Relaxed structures: HfTi3O8

A uniaxial stress strained HfTi3O8 along [100]. Positive strain is tensile. Indices refer to the conventional cell of the ordered crystal (Cmmm). On the tetragonal axes of the simpler crystal in which Ti and Hf aren't told apart, [100] is of the type <110>. The atoms and the rest of the lattice relaxed, so that the only stress is the imposed one.

HfTi3O8 (Cmmm), -1% uniaxial strain along [100], relaxed in PBE (VASP):
{"group": "Cmmm", "cell": {"a": 6.556, "b": 6.66, "c": 6.101}, "sites": [["Hf", "2d", 0, 0, 0.5], ["O", "4i", 0, 0.3057, 0], ["O", "4j", 0, 0.3124, 0.5], ["O", "8o", 0.1992, 0, 0.2373], ["Ti", "2a", 0, 0, 0], ["Ti", "4l", 0, 0.5, 0.2448]]}

HfTi3O8 (Cmmm), +1% uniaxial strain along [100], relaxed in PBE (VASP):
{"group": "Cmmm", "cell": {"a": 6.672, "b": 6.688, "c": 6.056}, "sites": [["Hf", "2d", 0, 0, 0.5], ["O", "4g", 0.1935, 0.5, 0], ["O", "4h", 0.1873, 0.5, 0.5], ["O", "8n", 0, 0.1989, 0.2373], ["Ti", "2a", 0, 0, 0], ["Ti", "4l", 0, 0.5, 0.2449]]}

HfTi3O8 (Cmmm), +2% uniaxial strain along [100], relaxed in PBE (VASP):
{"group": "Cmmm", "cell": {"a": 6.678, "b": 6.755, "c": 6.037}, "sites": [["Hf", "2d", 0, 0, 0.5], ["O", "4g", 0.193, 0.5, 0], ["O", "4h", 0.1872, 0.5, 0.5], ["O", "8n", 0, 0.1985, 0.2374], ["Ti", "2a", 0, 0, 0], ["Ti", "4l", 0, 0.5, 0.245]]}

HfTi3O8 (Cmmm), +2% uniaxial strain along [100], other dimensions held, relaxed in PBE (VASP):
{"group": "Cmmm", "cell": {"a": 6.666, "b": 6.755, "c": 6.078}, "sites": [["Hf", "2d", 0, 0, 0.5], ["O", "4g", 0.1928, 0.5, 0], ["O", "4h", 0.1869, 0.5, 0.5], ["O", "8n", 0, 0.1982, 0.2375], ["Ti", "2a", 0, 0, 0], ["Ti", "4l", 0, 0.5, 0.2449]]}
